Relaxed structures: Al4BAs5

One point defect at a time was put into Al4BAs5: Al vacancy (site 4 of 4); As vacancy (site 2 of 5); As vacancy (site 3 of 5). The perfect cell has 30 atoms. Its lattice was held, and the atoms relaxed.

Al4BAs5 (Cm), relaxed in r2SCAN (VASP):
{"group": "Cm", "cell": {"a": 6.757, "b": 3.901, "c": 16.196, "beta": 97.99}, "sites": [["Al", "2a", 0.2035, 0, 0.6107], ["Al", "2a", 0.3014, 0.5, 0.4037], ["Al", "2a", 0.3988, 0, 0.1964], ["Al", "2a", 0.4963, 0.5, 0.9891], ["As", "2a", 0.0471, 0, 0.1416], ["As", "2a", 0.1447, 0.5, 0.9344], ["As", "2a", 0.2548, 0, 0.7642], ["As", "2a", 0.352, 0.5, 0.5562], ["As", "2a", 0.4498, 0, 0.3489], ["B", "2a", 0.1016, 0.5, 0.8049]]}

Al4BAs5 (Cm), relaxed in PBE (GPAW):
{"group": "Cm", "cell": {"a": 6.817, "b": 3.936, "c": 16.357, "beta": 97.99}, "sites": [["Al", "2a", 0.2036, 0, 0.6112], ["Al", "2a", 0.3015, 0.5, 0.4038], ["Al", "2a", 0.3987, 0, 0.1963], ["Al", "2a", 0.4962, 0.5, 0.9888], ["As", "2a", 0.047, 0, 0.1413], ["As", "2a", 0.1445, 0.5, 0.9337], ["As", "2a", 0.2551, 0, 0.7648], ["As", "2a", 0.352, 0.5, 0.5564], ["As", "2a", 0.4499, 0, 0.3489], ["B", "2a", 0.1017, 0.5, 0.8049]]}

A neutral Al vacancy (site 4 of 4) in Al4BAs5 (Cm), 30-atom cell, spin-polarized, relaxed in PBE (GPAW):
29
Lattice="5.9036 3.4085 0 -5.9036 3.4085 0 -1.9679 1.1362 16.198" pbc="T T T"
Al -1.954 3.41 0.093
Al 1.966 3.409 0.097
Al 0.005 6.804 0.093
As -3.93 2.269 1.047
As 0.006 2.269 1.047
As -1.959 5.676 1.053
B -3.92 2.284 3.141
B -0.002 2.253 3.141
B -1.978 5.686 3.146
As -1.964 1.139 3.802
As -3.936 4.54 3.802
As 0.005 4.542 3.791
Al -1.97 1.138 6.315
Al -3.939 4.545 6.315
Al -0.001 4.545 6.309
As -1.967 3.417 7.209
As 1.971 3.407 7.208
As -0.007 6.812 7.209
Al 2.012 3.383 9.722
Al -1.976 3.477 9.727
Al -0.063 6.79 9.727
As -3.943 2.276 10.571
As -0.007 2.277 10.571
As -1.979 5.687 10.749
Al 0.001 2.273 13.071
Al 1.968 5.68 13.071
As 3.937 4.269 13.823
As -3.697 4.681 13.823
As -0.229 4.677 13.832

A neutral As vacancy (site 2 of 5) in Al4BAs5 (Cm), 30-atom cell, spin-polarized, relaxed in r2SCAN (VASP):
29
Lattice="5.8515 3.3784 0 -5.8515 3.3784 0 -1.9505 1.1261 16.0381" pbc="T T T"
Al -1.912 3.356 0.224
Al 1.953 3.407 0.23
Al -0.023 6.74 0.23
As 0.027 2.237 1.148
As -3.894 2.277 1.147
As -1.968 5.613 1.147
B -0.521 2.553 3.077
B 1.95 4.997 3.063
B -1.402 5.948 3.063
As -1.947 1.128 3.783
As 0 4.5 3.783
Al -3.908 4.508 6.02
Al -1.956 1.129 6.264
Al -0.005 4.508 6.264
As 1.945 3.339 7.075
As -5.82 3.403 7.075
As -1.995 3.404 7.074
Al -5.842 3.384 9.54
Al -1.964 3.386 9.541
Al 1.95 3.367 9.54
As -0.007 2.256 10.432
As -1.944 5.636 10.442
As 1.949 5.623 10.442
Al -0.006 2.256 12.89
Al -1.953 5.633 12.905
Al 1.948 5.632 12.905
As -1.948 1.131 13.804
As -3.912 4.511 13.798
As -0.003 4.5 13.804

A neutral As vacancy (site 2 of 5) in Al4BAs5 (Cm), 30-atom cell, spin-polarized, relaxed in PBE (GPAW) (doubtful):
29
Lattice="5.9036 3.4085 0 -5.9036 3.4085 0 -1.9679 1.1362 16.198" pbc="T T T"
Al -1.91 3.375 0.237
Al 1.978 3.437 0.248
Al -0.019 6.794 0.248
As 0.046 2.246 1.21
As -3.917 2.298 1.19
As -1.981 5.652 1.19
B 1.986 5.046 3.111
B -1.409 5.982 3.111
B -0.479 2.549 3.158
As 0.018 4.539 3.829
As 3.95 4.532 3.829
Al -3.984 4.573 5.96
Al -0.023 4.559 6.335
Al 3.912 4.557 6.335
As 1.943 3.357 7.128
As -5.871 3.456 7.128
As -2.064 3.464 7.103
Al -5.894 3.423 9.62
Al -1.995 3.424 9.607
Al 1.96 3.393 9.62
As -0.02 2.284 10.527
As -1.963 5.69 10.536
As 1.963 5.672 10.536
Al -0.006 2.276 13.018
Al -1.965 5.681 13.029
Al 1.969 5.679 13.029
As -3.941 4.548 13.94
As -1.964 1.137 13.95
As 0.001 4.541 13.95

A neutral As vacancy (site 3 of 5) in Al4BAs5 (Cm), 30-atom cell, spin-polarized, relaxed in r2SCAN (VASP):
29
Lattice="5.8515 3.3784 0 -5.8515 3.3784 0 -1.9505 1.1261 16.0381" pbc="T T T"
Al -1.949 3.377 0.146
Al 1.972 3.374 0.201
Al 0.014 6.74 0.201
As -3.871 2.249 1.101
As 0.015 2.244 1.069
As -1.933 5.606 1.101
B -0.124 2.324 3.139
B -3.735 2.274 3.192
B -1.886 5.476 3.192
As -1.897 1.161 3.823
As -0.003 4.441 3.823
As -3.711 4.395 3.942
Al -1.75 1.402 6.283
Al -0.138 4.193 6.283
Al -3.579 4.319 6.524
As 2.085 3.411 7.08
As 0.039 6.624 7.08
Al -2.156 3.497 9.297
Al 1.872 3.445 9.524
Al -0.097 6.791 9.524
As -0.168 2.349 10.269
As -3.979 2.32 10.41
As -2.048 5.664 10.41
Al -0.08 2.298 12.78
Al -3.931 2.281 12.869
Al -1.99 5.643 12.869
As -3.971 4.545 13.717
As -1.98 1.144 13.761
As -0.031 4.521 13.761

A neutral As vacancy (site 3 of 5) in Al4BAs5 (Cm), 30-atom cell, spin-polarized, relaxed in PBE (GPAW) (doubtful):
29
Lattice="5.9036 3.4085 0 -5.9036 3.4085 0 -1.9679 1.1362 16.198" pbc="T T T"
Al -1.974 3.412 0.096
Al 1.975 3.413 0.256
Al 0 6.809 0.256
As -3.895 2.294 1.136
As -0.033 2.291 1.115
As -1.966 5.634 1.136
B -3.604 2.441 3.196
B -0.341 2.469 3.161
B -1.948 5.309 3.196
As -1.952 1.283 3.889
As -3.751 4.438 3.935
As -0.119 4.458 3.889
Al -1.892 1.473 6.394
Al -0.254 4.31 6.394
Al -3.621 4.363 6.465
As 2.017 3.421 7.135
As 0.013 6.768 7.135
Al -2.026 3.442 9.375
Al 1.947 3.426 9.609
Al -0.025 6.826 9.609
As -0.08 2.319 10.434
As -3.928 2.304 10.474
As -1.991 5.658 10.474
Al -3.932 2.272 12.98
Al -0.059 2.307 12.952
Al -1.966 5.678 12.98
As -3.97 4.564 13.811
As 3.925 4.541 13.93
As -0.002 4.556 13.93
